Relaxed structures: TaAl3

In TaAl3, one Ta atom in 9 was replaced by Li or Ir. All runs used one cell of 36 atoms, in which the atoms and the lattice relaxed.

TaAl3 (I4/mmm), relaxed in r2SCAN+D3(BJ)-ATM:
{"group": "I4/mmm", "cell": {"a": 3.822, "c": 8.474}, "sites": [["Al", "2b", 0, 0, 0.5], ["Al", "4d", 0, 0.5, 0.25], ["Ta", "2a", 0, 0, 0]]}

Li substituting for Ta in TaAl3 (I4/mmm), 1 in 9, relaxed in r2SCAN:
{"group": "I4/mmm", "cell": {"a": 11.524, "c": 8.51}, "sites": [["Al", "2b", 0, 0, 0.5], ["Al", "4d", 0, 0.5, 0.25], ["Al", "8h", 0.1657, 0.1657, 0], ["Al", "8j", 0, 0.3332, 0.5], ["Al", "16k", 0.1669, 0.3331, 0.25], ["Al", "16n", 0, 0.1679, 0.2511], ["Li", "2a", 0, 0, 0], ["Ta", "8h", 0.1661, 0.1661, 0.5], ["Ta", "8i", 0, 0.3326, 0]]}

Li substituting for Ta in TaAl3 (I4/mmm), 1 in 9, relaxed in PBEsol:
{"group": "I4/mmm", "cell": {"a": 11.506, "c": 8.506}, "sites": [["Al", "2b", 0, 0, 0.5], ["Al", "4d", 0, 0.5, 0.25], ["Al", "8h", 0.1655, 0.1655, 0], ["Al", "8j", 0, 0.3332, 0.5], ["Al", "16k", 0.1669, 0.3331, 0.25], ["Al", "16n", 0, 0.168, 0.2512], ["Li", "2a", 0, 0, 0], ["Ta", "8h", 0.1661, 0.1661, 0.5], ["Ta", "8i", 0, 0.3327, 0]]}

Li substituting for Ta in TaAl3 (I4/mmm), 1 in 9, relaxed in r2SCAN+D3(BJ)-ATM:
{"group": "I4/mmm", "cell": {"a": 11.481, "c": 8.478}, "sites": [["Al", "2b", 0, 0, 0.5], ["Al", "4d", 0, 0.5, 0.25], ["Al", "8h", 0.1655, 0.1655, 0], ["Al", "8j", 0, 0.3331, 0.5], ["Al", "16k", 0.1669, 0.3331, 0.25], ["Al", "16n", 0, 0.1678, 0.2509], ["Li", "2a", 0, 0, 0], ["Ta", "8h", 0.1661, 0.1661, 0.5], ["Ta", "8i", 0, 0.3326, 0]]}

Li substituting for Ta in TaAl3 (I4/mmm), 1 in 9, relaxed in HSE06:
{"group": "I4/mmm", "cell": {"a": 11.526, "c": 8.534}, "sites": [["Al", "2b", 0, 0, 0.5], ["Al", "4d", 0, 0.5, 0.25], ["Al", "8h", 0.1658, 0.1658, 0], ["Al", "8j", 0, 0.3332, 0.5], ["Al", "16k", 0.1669, 0.3331, 0.25], ["Al", "16n", 0, 0.1679, 0.2516], ["Li", "2a", 0, 0, 0], ["Ta", "8h", 0.166, 0.166, 0.5], ["Ta", "8i", 0, 0.3323, 0]]}

Ir substituting for Ta in TaAl3 (I4/mmm), 1 in 9, relaxed in r2SCAN:
{"group": "I4/mmm", "cell": {"a": 11.538, "c": 8.408}, "sites": [["Al", "2b", 0, 0, 0.5], ["Al", "4d", 0, 0.5, 0.25], ["Al", "8h", 0.1623, 0.1623, 0], ["Al", "8j", 0, 0.3329, 0.5], ["Al", "16k", 0.1666, 0.3334, 0.25], ["Al", "16n", 0, 0.1681, 0.2468], ["Ir", "2a", 0, 0, 0], ["Ta", "8h", 0.165, 0.165, 0.5], ["Ta", "8i", 0, 0.3367, 0]]}

Ir substituting for Ta in TaAl3 (I4/mmm), 1 in 9, relaxed in PBEsol:
{"group": "I4/mmm", "cell": {"a": 11.521, "c": 8.404}, "sites": [["Al", "2b", 0, 0, 0.5], ["Al", "4d", 0, 0.5, 0.25], ["Al", "8h", 0.1623, 0.1623, 0], ["Al", "8j", 0, 0.3328, 0.5], ["Al", "16k", 0.1666, 0.3334, 0.25], ["Al", "16n", 0, 0.1681, 0.2467], ["Ir", "2a", 0, 0, 0], ["Ta", "8h", 0.165, 0.165, 0.5], ["Ta", "8i", 0, 0.3368, 0]]}

Ir substituting for Ta in TaAl3 (I4/mmm), 1 in 9, relaxed in r2SCAN+D3(BJ)-ATM:
{"group": "I4/mmm", "cell": {"a": 11.497, "c": 8.378}, "sites": [["Al", "2b", 0, 0, 0.5], ["Al", "4d", 0, 0.5, 0.25], ["Al", "8h", 0.1624, 0.1624, 0], ["Al", "8j", 0, 0.3329, 0.5], ["Al", "16k", 0.1666, 0.3334, 0.25], ["Al", "16n", 0, 0.168, 0.2468], ["Ir", "2a", 0, 0, 0], ["Ta", "8h", 0.165, 0.165, 0.5], ["Ta", "8i", 0, 0.3367, 0]]}

Ir substituting for Ta in TaAl3 (I4/mmm), 1 in 9, relaxed in HSE06:
{"group": "I4/mmm", "cell": {"a": 11.536, "c": 8.432}, "sites": [["Al", "2b", 0, 0, 0.5], ["Al", "4d", 0, 0.5, 0.25], ["Al", "8h", 0.1619, 0.1619, 0], ["Al", "8j", 0, 0.333, 0.5], ["Al", "16k", 0.1665, 0.3335, 0.25], ["Al", "16n", 0, 0.1681, 0.2472], ["Ir", "2a", 0, 0, 0], ["Ta", "8h", 0.1651, 0.1651, 0.5], ["Ta", "8i", 0, 0.3365, 0]]}
